Relaxed structures: MgAg2SiSSe3

In MgAg2SiSSe3, every S atom was replaced by O or Te. Each began in the structure of MgAg2SiSSe3, and the atoms and the lattice relaxed within its symmetry.

MgAg2SiSSe3 (Cm), relaxed in PBEsol (VASP):
{"group": "Cm", "cell": {"a": 8.017, "b": 8.108, "c": 7.046, "beta": 124.36}, "sites": [["Ag", "4b", 0.0013, 0.2337, 0.9994], ["Mg", "2a", 0.0126, 0.5, 0.5204], ["S", "2a", 0.3878, 0.5, 0.7287], ["Se", "2a", 0.3474, 0, 0.7521], ["Se", "4b", 0.3902, 0.2718, 0.282], ["Si", "2a", 0.0004, 0, 0.5146]]}

MgAg2SiSSe3 (Cm), relaxed in OFR2 (VASP):
{"group": "Cm", "cell": {"a": 7.952, "b": 8.054, "c": 7.107, "beta": 123.69}, "sites": [["Ag", "4b", 0.0023, 0.2331, 0.0002], ["Mg", "2a", 0.0108, 0.5, 0.5186], ["S", "2a", 0.384, 0.5, 0.7244], ["Se", "2a", 0.3467, 0, 0.7491], ["Se", "4b", 0.3924, 0.2712, 0.2856], ["Si", "2a", 0.0005, 0, 0.5147]]}

MgAg2SiOSe3 (Cm), relaxed in PBEsol (VASP):
{"group": "Cm", "cell": {"a": 7.602, "b": 7.704, "c": 6.83, "beta": 122.99}, "sites": [["Ag", "4b", 0.4926, 0.2968, 0.9871], ["Mg", "2a", 0.0686, 0.5, 0.563], ["O", "2a", 0.3704, 0.5, 0.6743], ["Se", "2a", 0.3443, 0, 0.7651], ["Se", "4b", 0.3901, 0.2623, 0.2887], ["Si", "2a", 0.4825, 0.5, 0.5246]]}

MgAg2SiOSe3 (Cm), relaxed in r2SCAN (VASP):
{"group": "Cm", "cell": {"a": 7.515, "b": 7.766, "c": 6.921, "beta": 121.79}, "sites": [["Ag", "4b", 0.4949, 0.2982, 0.9859], ["Mg", "2a", 0.0613, 0.5, 0.5532], ["O", "2a", 0.3652, 0.5, 0.6697], ["Se", "2a", 0.3422, 0, 0.7644], ["Se", "4b", 0.3953, 0.2655, 0.2967], ["Si", "2a", 0.4822, 0.5, 0.526]]}

MgAg2SiOSe3 (Cm), relaxed in OFR2 (VASP):
{"group": "Cm", "cell": {"a": 7.49, "b": 7.722, "c": 6.848, "beta": 122.14}, "sites": [["Ag", "4b", 0.4948, 0.3, 0.9844], ["Mg", "2a", 0.0602, 0.5, 0.5565], ["O", "2a", 0.3657, 0.5, 0.673], ["Se", "2a", 0.3451, 0, 0.7686], ["Se", "4b", 0.3941, 0.2638, 0.2931], ["Si", "2a", 0.4826, 0.5, 0.5254]]}

MgAg2SiTeSe3 (Cm), relaxed in PBEsol (VASP):
{"group": "Cm", "cell": {"a": 8.431, "b": 8.277, "c": 7.244, "beta": 124.82}, "sites": [["Ag", "4b", 0.4839, 0.234, 0.9773], ["Mg", "2a", 0.4931, 0.5, 0.5055], ["Se", "2a", 0.1167, 0.5, 0.2697], ["Se", "4b", 0.1124, 0.2753, 0.7262], ["Si", "2a", 0.0069, 0.5, 0.4957], ["Te", "2a", 0.1435, 0, 0.2438]]}

MgAg2SiTeSe3 (Cm), relaxed in r2SCAN (VASP):
{"group": "Cm", "cell": {"a": 8.42, "b": 8.249, "c": 7.388, "beta": 124.14}, "sites": [["Ag", "4b", 0.0149, 0.2677, 0.0219], ["Mg", "2a", 0.0077, 0, 0.4966], ["Se", "2a", 0.3804, 0, 0.7219], ["Se", "4b", 0.3907, 0.2248, 0.2803], ["Si", "2a", 0.4935, 0, 0.5037], ["Te", "2a", 0.3543, 0.5, 0.7518]]}

MgAg2SiTeSe3 (Cm), relaxed in OFR2 (VASP):
{"group": "Cm", "cell": {"a": 8.379, "b": 8.203, "c": 7.306, "beta": 124.3}, "sites": [["Ag", "4b", 0.0173, 0.2688, 0.0222], ["Mg", "2a", 0.0051, 0, 0.4968], ["Se", "2a", 0.3785, 0, 0.7238], ["Se", "4b", 0.3903, 0.226, 0.277], ["Si", "2a", 0.4931, 0, 0.5038], ["Te", "2a", 0.3554, 0.5, 0.7557]]}
